Orthorhombic Ag2CoFeF7 from first principles

The starting structure is that of Na2MgAlF7 (Ima2), with Mg replaced by Co, Na replaced by Ag, and Al replaced by Fe.

VASP relaxed the atoms and the lattice in PBE+U, with PBE PAW potentials (F, Fe_pv, Co, Ag), a 520 eV cutoff, Gaussian smearing of 0.05 eV, U = 5.3 eV on Fe d, U = 3.32 eV on Co d and 4×4×4 k-points along the computed cell's own vectors. r2SCAN was run once at that geometry, with no U, from the same starting spins. The spins are collinear and spin–orbit coupling is left out, so no moment has an orbital part. An atom's moment is the part within a sphere round it, so the atoms' moments needn't add up to the cell's. In a test, such moments on V to Ni lay typically 0.2 to 0.4 μB from measured ordered moments. In a test, a search of spin orders like the one below ended with antiparallel spins for three in four known antiferromagnets, and with parallel ones for seven in eight ferromagnets.

Computing times, on virtual CPUs of a shared Intel Xeon server
Method | k-points | Work | Runs | Total CPU time
PBE+U (VASP) | 4×4×4 | 1 cell of 22 atoms, relaxed | 12 | 23 h
r2SCAN (VASP) | 4×4×4 | 1 cell of 22 atoms, fixed geometry | 1 | 2.3 h
A total includes any relaxation, mostly from another method's geometry, and further runs for band edges, spin states, other properties or references, whose cells and meshes can differ.

The PBE+U formation energy is against the pure elements, each relaxed by the same method but with no U on Fe or Co. It includes the fitted corrections of Wang et al. (2021) that the Materials Project uses: −0.462 eV for each F, −2.256 eV for each Fe and −1.638 eV for each Co. In a test on known compounds, such values lay typically 0.05 eV per atom from measured enthalpies, and over 0.18 in one case of ten. It doesn't show whether the crystal is stable against other compounds.

The crystal is orthorhombic (Ima2). Its 22-atom cell in POSCAR format:
Ag2CoFeF7
1.0
-5.2637 3.9469 3.7279
5.2637 -3.9469 3.7279
5.2637 3.9469 -3.7279
F Fe Co Ag
14 2 2 4
Direct
0.5324 0.9868 0.3149
0.6719 0.2175 0.6851
0.6719 0.4868 0.9544
0.5324 0.7175 0.0456
0.1525 0.6054 0.3156
0.2898 0.8369 0.6844
0.2898 0.1054 0.9529
0.1525 0.3369 0.0471
0.066 0.6618 0.9042
0.7576 0.1618 0.0958
0.6331 0.5022 0.3126
0.1896 0.3205 0.6874
0.1896 0.0022 0.3691
0.6331 0.8205 0.6309
0.412 0.412 0
0.412 0.912 0.5
0.9116 0.4117 0.9999
0.4119 0.9117 0.0001
0.9178 0.9095 0.5083
0.4012 0.4095 0.4917
0.9106 0.9106 0
0.9106 0.4106 0.5

Spin moments in μB, in the same order of atoms:
PBE+U: 0.06 0.06 0.06 0.06 0.05 0.05 0.05 0.05 −0.06 −0.06 0.07 0.07 0.07 0.07 4.40 4.40 −2.78 −2.78 0.01 0.01 0.01 0.01
r2SCAN: 0.07 0.07 0.07 0.07 0.07 0.07 0.07 0.07 −0.07 −0.07 0.09 0.09 0.09 0.09 4.25 4.25 −2.72 −2.72 0.01 0.01 0.02 0.02

Net spin moment of the 22-atom cell: PBE+U gives 4.00 μB, r2SCAN gives 4.01 μB
Formation energy: PBE+U gives −2.072 eV/atom
Volume: PBE+U gives 14.08 Å³ per atom

In PBE+U the state given has antiparallel spins that don't cancel, and a gap at the computed k-points. Its spins started with sizes of 5 μB on Fe and 4 μB on Co. The crystal was first relaxed from a start with parallel spins, and two other patterns of signs were then tried at that geometry. The lower lay 38 meV per atom of Co or Fe below the first state, so it was relaxed in its turn and is the one given. The first had parallel spins, with a net moment of 16.00 μB for this cell. An order that wasn't tried may lie lower. The relaxation kept the symmetry of the atoms and their starting spins. Any distortions of under 0.02 Å were then averaged out.